Computed properties of CrWMo2O12 (P1)

CrWMo2O12 was modelled from WMoO6 (P21; itself made from WO3 by substitution) by replacing 50% of the W by Cr in an ordered pattern.

VASP relaxed the cell in PBEsol, with PBE PAW potentials (O, Cr_pv, Mo_sv, W_sv), a 520 eV cutoff, Gaussian smearing of 0.02 eV. That geometry also served for the hybrid HSE06 (VASP). A copy was also relaxed with local-orbital PBE+U (SIESTA; U = 4 eV on Cr 3d).

Computing times, on virtual CPUs of a shared server
Method | k-points | One run
PBEsol (VASP) | 7×4×4 | not given
PBE+U (SIESTA) | 7×4×4 | 2.3 min on 4 CPUs
revTPSS (VASP) | 7×4×4 | not given
HSE06 (VASP) | 4×2×2 | not given
One run is the wall time to compute the 16-atom cell from scratch, at fixed geometry with those k-points, plus any analysis of its bands, orbitals and charges, which differs between methods.

The properties listed below are for a state with no moment on Cr. Spin-orbit coupling is left out of the properties listed below, though the crystal holds W.

Method | Band gap (eV) | Formation energy (eV/atom) | Volume per atom (Å³)
PBEsol | 1.20 | −1.940 | 13.29
HSE06 | 2.29 | n/a | n/a
PBE+U | 1.21 | n/a | 13.77

In PBEsol the gap is nearly direct; the valence edge is mainly O p; the conduction edge is mainly Mo d and Cr d.

At 0 K, the machine-learned potential PET-OMat-S finds it unstable, with imaginary vibration in a supercell of 32 atoms (down to 71i cm⁻¹).

The crystal is triclinic (P1). Its primitive cell in extended XYZ format, in Å:
16
Lattice="-0.0036 -3.9277 -0.0056 -7.2551 -0.0077 0.0085 0.0087 -0.0203 -7.4625" pbc="T T T"
O -5.407 -2.068 -3.626
O -1.785 -1.927 -3.819
O -1.83 -1.868 -0.09
O -5.419 -1.949 -7.368
O -1.494 -0.009 -1.828
O -2.102 -3.845 -5.709
O -3.567 -0.046 -3.392
O -5.692 -0.081 -1.78
O -3.562 -3.899 -0.306
O -7.227 -0.062 -3.987
O -0.072 -3.887 -7.168
O -5.111 -0.047 -5.506
Mo -5.442 -0.346 -3.542
Mo -1.842 -3.655 -4.007
Cr -1.907 -0.292 -0.276
W -5.536 -3.735 -7.268